Relaxed structures: Ni2GeO4

In Ni2GeO4, one Ge atom in 4 was replaced by Rh or Ta. All runs used one cell of 28 atoms, in which the atoms and the lattice relaxed.

Ni2GeO4 (Fd-3m), spin-polarized, relaxed in r2SCAN+rVV10:
{"group": "Fd-3m", "origin": 2, "cell": {"a": 8.2}, "sites": [["Ge", "8b", 0.125, 0.125, 0.625], ["Ni", "16c", 0, 0, 0], ["O", "32e", 0.0003, 0.0003, 0.2497]]}

Rh substituting for Ge in Ni2GeO4 (Fd-3m), 1 in 4, spin-polarized, relaxed in r2SCAN:
{"group": "P-4m2", "cell": {"a": 5.783, "c": 8.399}, "sites": [["Ge", "1c", 0.5, 0.5, 0.5], ["Ge", "2g", 0, 0.5, 0.7519], ["Ni", "4j", 0, 0.2509, 0.3788], ["Ni", "4k", 0.2493, 0.5, 0.1285], ["O", "4j", 0, 0.2528, 0.6244], ["O", "4j", 0, 0.2592, 0.1476], ["O", "4k", 0.2478, 0.5, 0.8796], ["O", "4k", 0.2521, 0.5, 0.3755], ["Rh", "1a", 0, 0, 0]]}

Rh substituting for Ge in Ni2GeO4 (Fd-3m), 1 in 4, spin-polarized, relaxed in PBEsol (doubtful):
{"group": "P-4m2", "cell": {"a": 5.796, "c": 8.244}, "sites": [["Ge", "1c", 0.5, 0.5, 0.5], ["Ge", "2g", 0, 0.5, 0.7544], ["Ni", "4j", 0, 0.2512, 0.3763], ["Ni", "4k", 0.247, 0.5, 0.1289], ["O", "4j", 0, 0.2471, 0.6254], ["O", "4j", 0, 0.275, 0.1413], ["O", "4k", 0.247, 0.5, 0.3757], ["O", "4k", 0.255, 0.5, 0.8801], ["Rh", "1a", 0, 0, 0]]}

Rh substituting for Ge in Ni2GeO4 (Fd-3m), 1 in 4, spin-polarized, relaxed in r2SCAN+rVV10:
{"group": "P-4m2", "cell": {"a": 5.767, "c": 8.379}, "sites": [["Ge", "1c", 0.5, 0.5, 0.5], ["Ge", "2g", 0, 0.5, 0.752], ["Ni", "4j", 0, 0.2509, 0.3789], ["Ni", "4k", 0.2493, 0.5, 0.1283], ["O", "4j", 0, 0.2527, 0.6243], ["O", "4j", 0, 0.2592, 0.1476], ["O", "4k", 0.2481, 0.5, 0.8799], ["O", "4k", 0.252, 0.5, 0.3752], ["Rh", "1a", 0, 0, 0]]}

Ta substituting for Ge in Ni2GeO4 (Fd-3m), 1 in 4, spin-polarized, relaxed in r2SCAN:
{"group": "P-4m2", "cell": {"a": 5.873, "c": 8.307}, "sites": [["Ge", "1c", 0.5, 0.5, 0.5], ["Ge", "2g", 0, 0.5, 0.7489], ["Ni", "4j", 0, 0.2535, 0.3802], ["Ni", "4k", 0.2551, 0.5, 0.1297], ["O", "4j", 0, 0.2478, 0.6272], ["O", "4j", 0, 0.2583, 0.1311], ["O", "4k", 0.2469, 0.5, 0.8769], ["O", "4k", 0.2507, 0.5, 0.3771], ["Ta", "1a", 0, 0, 0]]}

Ta substituting for Ge in Ni2GeO4 (Fd-3m), 1 in 4, spin-polarized, relaxed in PBEsol:
{"group": "P-4m2", "cell": {"a": 5.851, "c": 8.27}, "sites": [["Ge", "1c", 0.5, 0.5, 0.5], ["Ge", "2g", 0, 0.5, 0.7486], ["Ni", "4j", 0, 0.2534, 0.3799], ["Ni", "4k", 0.2546, 0.5, 0.1296], ["O", "4j", 0, 0.2449, 0.6256], ["O", "4j", 0, 0.26, 0.1315], ["O", "4k", 0.2474, 0.5, 0.3754], ["O", "4k", 0.2504, 0.5, 0.8783], ["Ta", "1a", 0, 0, 0]]}

Ta substituting for Ge in Ni2GeO4 (Fd-3m), 1 in 4, spin-polarized, relaxed in r2SCAN+rVV10:
{"group": "P-4m2", "cell": {"a": 5.855, "c": 8.286}, "sites": [["Ge", "1c", 0.5, 0.5, 0.5], ["Ge", "2g", 0, 0.5, 0.7489], ["Ni", "4j", 0, 0.2534, 0.3802], ["Ni", "4k", 0.255, 0.5, 0.1296], ["O", "4j", 0, 0.2475, 0.6271], ["O", "4j", 0, 0.2587, 0.1315], ["O", "4k", 0.2471, 0.5, 0.8773], ["O", "4k", 0.2505, 0.5, 0.377], ["Ta", "1a", 0, 0, 0]]}
